Computed properties of ZrSnS2Se2 (C2)

ZrSnS2Se2 was derived from GeSSe (I212121; itself made from GeSe2 by substitution) by replacing Ge by Zr, then making a 1 + 1 superlattice of Zr and Sn (001) planes ({001} on the underlying tetragonal axes).

Method
PBE: plane-wave DFT (VASP), gave the structure
HSE06: hybrid DFT (VASP), at the PBE geometry
mBJ: DFT with a model potential (VASP), at the PBE geometry
LDA: plane-wave DFT (GPAW), at the PBE geometry

Computing times, on virtual CPUs of a shared server
Method | k-points | One run
PBE (VASP) | 5×5×5 | not given
LDA (GPAW) | 5×5×5 | 2.1 min on 2 CPUs
mBJ (VASP) | 5×5×5 | not given
HSE06 (VASP) | 3×3×3 | not given
One run is the wall time to compute the 6-atom cell from scratch, at fixed geometry with those k-points, plus any analysis of its bands, orbitals and charges, which differs between methods.

The HSE06 k-mesh misses a band edge, which was reached by a step of 0.44 eV along the PBE bands. The formation energy's elemental references include the S8 molecule.

Structure
{"space_group": "C2 (No. 5)", "abc_angstrom": [8.705, 10.542, 6.109], "angles": [90, 134.17, 90], "sites": [["S", "4c", 0.2792, 0.2447, 0.0217], ["Sn", "2a", 0, 0.8757, 0], ["Zr", "2b", 0, 0.6303, 0.5], ["Se", "4c", 0.2475, 0.0023, 0.4978]]}

Zr has 2 S at 2.42 and 2 Se at 2.57 Å; Sn has 2 S at 2.44 and 2 Se at 2.56 Å.

Properties
Property | Method and value
Band gap (eV) | PBE gives 1.02, HSE06 gives 1.93, mBJ gives 1.50, LDA gives 0.90
Formation energy (eV/atom) | PBE gives −0.699
Volume per atom (Å³) | PBE gives 33.51
Harmonic-mean electron mass (m_e) | PBE gives 0.678, mBJ gives 0.728, LDA gives 0.663

In PBE the gap is direct; the valence edge is mainly Se p; the conduction edge is mainly Zr d and Sn s. The machine-learned potential MACE-MPA-0+D3(BJ) has no result, as it relaxes the crystal to another structure.